Relaxed structures: Fe2PtNi

A uniaxial stress strained Fe2PtNi along [001]. Positive strain is tensile. Indices refer to the conventional cell of the ordered crystal (P4mm). The atoms and the rest of the lattice relaxed, so that the only stress is the imposed one.

Fe2PtNi (P4mm), +1% uniaxial strain along [001], spin-polarized, relaxed in PBEsol (VASP):
{"group": "P4mm", "cell": {"a": 2.601, "c": 21.667}, "sites": [["Fe", "1a", 0, 0, 0.0131], ["Fe", "1a", 0, 0, 0.1685], ["Fe", "1a", 0, 0, 0.324], ["Fe", "1a", 0, 0, 0.5018], ["Fe", "1a", 0, 0, 0.6573], ["Fe", "1a", 0, 0, 0.8352], ["Ni", "1b", 0.5, 0.5, 0.091], ["Ni", "1b", 0.5, 0.5, 0.2461], ["Ni", "1b", 0.5, 0.5, 0.5795], ["Pt", "1b", 0.5, 0.5, 0.4128], ["Pt", "1b", 0.5, 0.5, 0.7463], ["Pt", "1b", 0.5, 0.5, 0.9242]]}

Fe2PtNi (P4mm), +2% uniaxial strain along [001], spin-polarized, relaxed in PBEsol (VASP):
{"group": "P4mm", "cell": {"a": 2.593, "c": 21.882}, "sites": [["Fe", "1a", 0, 0, 0.0128], ["Fe", "1a", 0, 0, 0.1685], ["Fe", "1a", 0, 0, 0.3242], ["Fe", "1a", 0, 0, 0.5018], ["Fe", "1a", 0, 0, 0.6575], ["Fe", "1a", 0, 0, 0.8352], ["Ni", "1b", 0.5, 0.5, 0.0908], ["Ni", "1b", 0.5, 0.5, 0.2463], ["Ni", "1b", 0.5, 0.5, 0.5796], ["Pt", "1b", 0.5, 0.5, 0.4129], ["Pt", "1b", 0.5, 0.5, 0.7464], ["Pt", "1b", 0.5, 0.5, 0.9241]]}

Fe2PtNi (P4mm), +3% uniaxial strain along [001], spin-polarized, relaxed in PBEsol (VASP):
{"group": "P4mm", "cell": {"a": 2.586, "c": 22.096}, "sites": [["Fe", "1a", 0, 0, 0.0125], ["Fe", "1a", 0, 0, 0.1685], ["Fe", "1a", 0, 0, 0.3244], ["Fe", "1a", 0, 0, 0.5018], ["Fe", "1a", 0, 0, 0.6577], ["Fe", "1a", 0, 0, 0.8351], ["Ni", "1b", 0.5, 0.5, 0.0906], ["Ni", "1b", 0.5, 0.5, 0.2464], ["Ni", "1b", 0.5, 0.5, 0.5797], ["Pt", "1b", 0.5, 0.5, 0.413], ["Pt", "1b", 0.5, 0.5, 0.7464], ["Pt", "1b", 0.5, 0.5, 0.9239]]}

Fe2PtNi (P4mm), +3% uniaxial strain along [001], other dimensions held, spin-polarized, relaxed in PBEsol (VASP):
{"group": "P4mm", "cell": {"a": 2.61, "c": 22.096}, "sites": [["Fe", "1a", 0, 0, 0.0124], ["Fe", "1a", 0, 0, 0.1684], ["Fe", "1a", 0, 0, 0.3244], ["Fe", "1a", 0, 0, 0.5018], ["Fe", "1a", 0, 0, 0.6578], ["Fe", "1a", 0, 0, 0.8351], ["Ni", "1b", 0.5, 0.5, 0.0906], ["Ni", "1b", 0.5, 0.5, 0.2463], ["Ni", "1b", 0.5, 0.5, 0.5797], ["Pt", "1b", 0.5, 0.5, 0.413], ["Pt", "1b", 0.5, 0.5, 0.7465], ["Pt", "1b", 0.5, 0.5, 0.9239]]}
